Computed properties of Ba2AlTe4 (P21/m)

The starting structure is a calculated one from the Alexandria database (agm003448127).

How was it computed?
The geometry is from r2SCAN (500 eV cutoff) under symmetry constraints. Values from PBEsol and the machine-learned potential PET-OMat-S follow a separate relaxation.

Computing times, on virtual CPUs of a shared AMD EPYC server
Method | k-points | One run
r2SCAN | 5×5×4 | 2.8 min on 2 CPUs
PBEsol | 5×5×4 | 2.3 min on 1 CPU
r2SCAN (second run) | 5×5×4 | 98 s on 2 CPUs
HSE06 | 5×5×4 | 2.3 min on 16 CPUs
HISS | 5×5×4 | 2.3 min on 16 CPUs
PET-OMat-S | n/a | under 1 s on 1 CPU
One run is the wall time to compute the 14-atom cell from scratch, at fixed geometry with those k-points, plus any analysis of its bands, orbitals and charges, which differs between methods.

The density of states is a broadened average over interpolated bands, and can be 20% or more from the value at the Fermi level itself.

Where are the atoms?
data_Ba2AlTe4
_symmetry_space_group_name_H-M 'P21/m'
_symmetry_Int_Tables_number 11
_cell_length_a 8.146
_cell_length_b 6.805
_cell_length_c 9.921
_cell_angle_alpha 90
_cell_angle_beta 107.58
_cell_angle_gamma 90
loop_
_atom_site_label
_atom_site_fract_x
_atom_site_fract_y
_atom_site_fract_z
Al1 0.2468 0.25 0.1899
Te1 0.0998 0.25 0.921
Te2 0.0775 0.25 0.3733
Te3 0.4959 0.0074 0.7366
Ba1 0.2202 0.75 0.4289
Ba2 0.74 0.25 0.0573

What does the calculation predict?
Formation energy (eV/atom): r2SCAN gives −1.425, PBEsol gives −1.192, PET-OMat-S gives −1.209
Volume per atom (Å³): r2SCAN gives 37.45, PBEsol gives 35.25, PET-OMat-S gives 37.96
Bulk modulus (GPa): PBEsol gives 28, PET-OMat-S gives 24
Density of states within 0.4 eV of E_F (states/eV per atom): r2SCAN gives 0.08, PBEsol gives 0.08

It has no band gap in r2SCAN, and the states at the Fermi level are mainly Te p. It has none in HSE06 or HISS either.

What is known of its stability?
At 0 K, r2SCAN finds no imaginary vibration at the zone centre, though PET-OMat-S finds it unstable, with imaginary vibration in a supercell of 56 atoms (down to 50i cm⁻¹).